Magnetic moments of Cs3Cr2F9 (P63/mmc)

The starting structure is that of Cs3Fe2F9 (P-62c), with Fe replaced by Cr.

Method
VASP relaxed the atoms and the lattice in PBE+U, with PBE PAW potentials (F, Cr_pv, Cs_sv), a 520 eV cutoff, Gaussian smearing of 0.05 eV, U = 3.7 eV on Cr d and 4×4×2 k-points along the computed cell's own vectors. r2SCAN was run once at that geometry, with no U, from the same starting spins. Its potential for Cr has the 3p shell in the core. The spins are collinear and spin–orbit coupling is left out, so no moment has an orbital part. An atom's moment is the part within a sphere round it, so the atoms' moments needn't add up to the cell's. In a test, such moments on V to Ni lay typically 0.2 to 0.4 μB from measured ordered moments. In a test, a search of spin orders like the one below ended with antiparallel spins for three in four known antiferromagnets, and with parallel ones for seven in eight ferromagnets.

Computing times, on virtual CPUs of a shared server
Method | k-points | Work | Runs | Total CPU time
PBE+U (VASP) | 4×4×2 | 1 cell of 28 atoms, relaxed | 6 | 4.4 h
r2SCAN (VASP) | 4×4×2 | 1 cell of 28 atoms, fixed geometry | 1 | 75 min
A total includes any relaxation, mostly from another method's geometry, and further runs for band edges, spin states, other properties or references, whose cells and meshes can differ.

The PBE+U formation energy is against the pure elements, each relaxed by the same method but with no U on Cr. It includes the fitted corrections of Wang et al. (2021) that the Materials Project uses: −0.462 eV for each F and −1.999 eV for each Cr. In a test on known compounds, such values lay typically 0.05 eV per atom from measured enthalpies, and over 0.18 in one case of ten. It doesn't show whether the crystal is stable against other compounds.

Structure
The crystal is hexagonal (P63/mmc). Its 28-atom cell in fractional coordinates:
a, b, c = 6.397, 6.397, 15.573 Å; α, β, γ = 90°, 90°, 120°
F 0.7327 0.8664 0.75
F 0.1336 0.8664 0.75
F 0.1336 0.2673 0.75
F 0.8664 0.7327 0.25
F 0.8664 0.1336 0.25
F 0.2673 0.1336 0.25
F 0.7043 0.8522 0.4023
F 0.1478 0.8522 0.4023
F 0.1478 0.2957 0.4023
F 0.7043 0.8522 0.0977
F 0.1478 0.8522 0.0977
F 0.1478 0.2957 0.0977
F 0.8522 0.7043 0.9023
F 0.8522 0.1478 0.9023
F 0.2957 0.1478 0.9023
F 0.8522 0.7043 0.5977
F 0.8522 0.1478 0.5977
F 0.2957 0.1478 0.5977
Cr 0 0 0.8406
Cr 0 0 0.6594
Cr 0 0 0.3406
Cr 0 0 0.1594
Cs 0.6667 0.3333 0.75
Cs 0.3333 0.6667 0.25
Cs 0.6667 0.3333 0.4408
Cs 0.6667 0.3333 0.0592
Cs 0.3333 0.6667 0.9408
Cs 0.3333 0.6667 0.5592

Spin moments in μB, in the same order of atoms:
PBE+U: 0.00 0.00 0.00 0.00 0.00 0.00 0.01 0.01 0.01 −0.01 −0.01 −0.01 0.01 0.01 0.01 −0.01 −0.01 −0.01 2.90 −2.90 2.90 −2.90 0.00 0.00 0.00 0.00 0.00 0.00
r2SCAN: 0.00 0.00 0.00 0.00 0.00 0.00 0.02 0.02 0.02 −0.02 −0.02 −0.02 0.02 0.02 0.02 −0.02 −0.02 −0.02 2.84 −2.84 2.84 −2.84 0.00 0.00 0.00 0.00 0.00 0.00

Results
Property | Method and value
Net spin moment of the 28-atom cell | PBE+U gives 0.00 μB, r2SCAN gives 0.00 μB
Formation energy | PBE+U gives −3.107 eV/atom
Volume | PBE+U gives 19.71 Å³ per atom

In PBE+U the state given has antiparallel spins that cancel, and a gap at the computed k-points. Its spins started with sizes of 4 μB on Cr. The crystal was first relaxed from a start with parallel spins, and two other patterns of signs were then tried at that geometry. The lower lay 5 meV per atom of Cr below the first state, so it was relaxed in its turn and is the one given. The first had parallel spins, with a net moment of 12.00 μB for this cell. So small a difference leaves the true order open. The relaxation kept the symmetry of the atoms and their starting spins. Any distortions of under 0.02 Å were then averaged out. The crystal started in the space group P-62c and ended in P63/mmc. That change may belong to this one state at 0 K, and need not be seen in a sample.